Computed properties of NaLiBaSnO4 (I-4)

This crystal was modelled from Li2BaTiO4 (I-42m) by replacing Ti by Sn, then replacing 50% of the Li by Na in an ordered pattern.

How was it computed?
Our DFT code relaxed the cell in r2SCAN, with our DFT code's soft PAW datasets, plane waves to 500 eV, Gaussian smearing of 0.02 eV. That geometry also served for the hybrid HSE06 (our DFT code). A copy was also relaxed with PBEsol (our DFT code).

Computing times, on virtual CPUs of a shared AMD EPYC server
Method | k-points | One run
r2SCAN (our DFT code) | 6×6×6 | 38 s on 1 CPU
PBEsol (our DFT code) | 6×6×6 | 35 s on 1 CPU
r2SCAN+D3(BJ) (our DFT code) | 6×6×6 | 30 s on 1 CPU
SCAN+rVV10 (VASP) | 6×6×6 | not given
HSE06 (our DFT code) | 3×3×3 | 26 s on 1 CPU
RS-DDH (our DFT code) | 3×3×3 | 40 s on 1 CPU
RPA@r2SCAN (VASP) | n/a | not given
One run is the wall time to compute the 8-atom cell from scratch, at fixed geometry with those k-points, plus any analysis of its bands, orbitals and charges, which differs between methods. One run of RS-DDH (our DFT code) leaves out the run for its permittivity. The RPA's time for a cell covers about twenty starts of its program, on the primitive cell and several k-meshes, which count as one run.

What does the calculation predict?
Band gap (eV): r2SCAN gives 3.31, HSE06 gives 4.31, PBEsol gives 2.66
Formation energy (eV/atom): r2SCAN gives −2.151, PBEsol gives −2.018
Volume per atom (Å³): r2SCAN gives 14.88, PBEsol gives 14.68
Mean static permittivity: r2SCAN gives 9.9, PBEsol gives 10.9
Bulk modulus (GPa): PBEsol gives 69
Harmonic-mean electron mass (m_e): r2SCAN gives 0.434, PBEsol gives 0.411

In r2SCAN the gap is nearly direct; the valence edge is mainly O p. The hybrid RS-DDH in our DFT code disagrees on the band gap, giving 5.41 eV.

What is known of its stability?
At 0 K, r2SCAN finds no imaginary vibration at the zone centre. Its r2SCAN energy of mixing from Li2BaSnO4 and Na2BaSnO4 in the I-42m structure is −13 meV/atom. The RPA's numerical error is about 5 meV per atom in a crystal with a clear gap and 15 in one without, or at times three times that, so it doesn't resolve smaller differences. In RPA@r2SCAN (VASP), at the r2SCAN geometry, this crystal's formation energy from the elements is −2.225 eV/atom, and its energy of mixing from Li2BaSnO4 and Na2BaSnO4 in the I-42m structure is −16.6 meV/atom.

Where are the atoms?
The crystal is tetragonal, I-4 (No. 82), with a = 5.712 Å, c = 7.298 Å. Its sites are Na 2c (0, 1/2, 1/4); Li 2d (1/2, 0, 1/4); O 8g (0.219, 0.180, 0.346); Sn 2b (0, 0, 1/2); Ba 2a (0, 0, 0). Ba has 8 O at 2.68 to 3.00 Å; Na has 4 O at 2.32 Å; Li has 4 O at 2.03 Å.